Relaxed structures: Rb2K3Cl5

Biaxial strain was applied to Rb2K3Cl5 in the (001) plane. Positive strain is tensile. Indices refer to the conventional cell of the ordered crystal (C2/m). On the cubic axes of the simpler crystal in which K and Rb aren't told apart, (001) is of the type {221}. The atoms and the rest of the lattice relaxed, so that the only stress is the imposed one.

Rb2K3Cl5 (C2/m), -2% biaxial strain in the (001) plane, relaxed in PBEsol (GPAW):
{"group": "C2/m", "cell": {"a": 15.77, "b": 5.236, "c": 6.742, "beta": 105.89}, "sites": [["Cl", "2a", 0, 0, 0], ["Cl", "4i", 0.0952, 0.5, 0.3968], ["Cl", "4i", 0.1968, 0, 0.8022], ["K", "2c", 0, 0, 0.5], ["K", "4i", 0.0988, 0.5, 0.8999], ["Rb", "4i", 0.2002, 0, 0.3003]]}

Rb2K3Cl5 (C2/m), -1% biaxial strain in the (001) plane, relaxed in PBEsol (GPAW):
{"group": "C2/m", "cell": {"a": 15.93, "b": 5.29, "c": 6.655, "beta": 105.79}, "sites": [["Cl", "2a", 0, 0, 0], ["Cl", "4i", 0.0953, 0.5, 0.3969], ["Cl", "4i", 0.1969, 0, 0.8017], ["K", "2c", 0, 0, 0.5], ["K", "4i", 0.0986, 0.5, 0.8991], ["Rb", "4i", 0.2001, 0, 0.3003]]}

Rb2K3Cl5 (C2/m), +1% biaxial strain in the (001) plane, relaxed in PBEsol (GPAW):
{"group": "C2/m", "cell": {"a": 16.252, "b": 5.397, "c": 6.532, "beta": 105.85}, "sites": [["Cl", "2a", 0, 0, 0], ["Cl", "4i", 0.0955, 0.5, 0.3967], ["Cl", "4i", 0.197, 0, 0.8007], ["K", "2c", 0, 0, 0.5], ["K", "4i", 0.0983, 0.5, 0.898], ["Rb", "4i", 0.1999, 0, 0.3]]}

Rb2K3Cl5 (C2/m), +2% biaxial strain in the (001) plane, relaxed in PBEsol (GPAW):
{"group": "C2/m", "cell": {"a": 16.413, "b": 5.45, "c": 6.486, "beta": 105.97}, "sites": [["Cl", "2a", 0, 0, 0], ["Cl", "4i", 0.0956, 0.5, 0.3965], ["Cl", "4i", 0.197, 0, 0.8003], ["K", "2c", 0, 0, 0.5], ["K", "4i", 0.0982, 0.5, 0.8975], ["Rb", "4i", 0.1998, 0, 0.2998]]}

Rb2K3Cl5 (C2/m), +2% biaxial strain in the (001) plane, other dimensions held, relaxed in PBEsol (GPAW):
{"group": "C2/m", "cell": {"a": 16.413, "b": 5.45, "c": 6.597, "beta": 106.07}, "sites": [["Cl", "2a", 0, 0, 0], ["Cl", "4i", 0.0955, 0.5, 0.3963], ["Cl", "4i", 0.1969, 0, 0.8003], ["K", "2c", 0, 0, 0.5], ["K", "4i", 0.098, 0.5, 0.8971], ["Rb", "4i", 0.1998, 0, 0.2993]]}
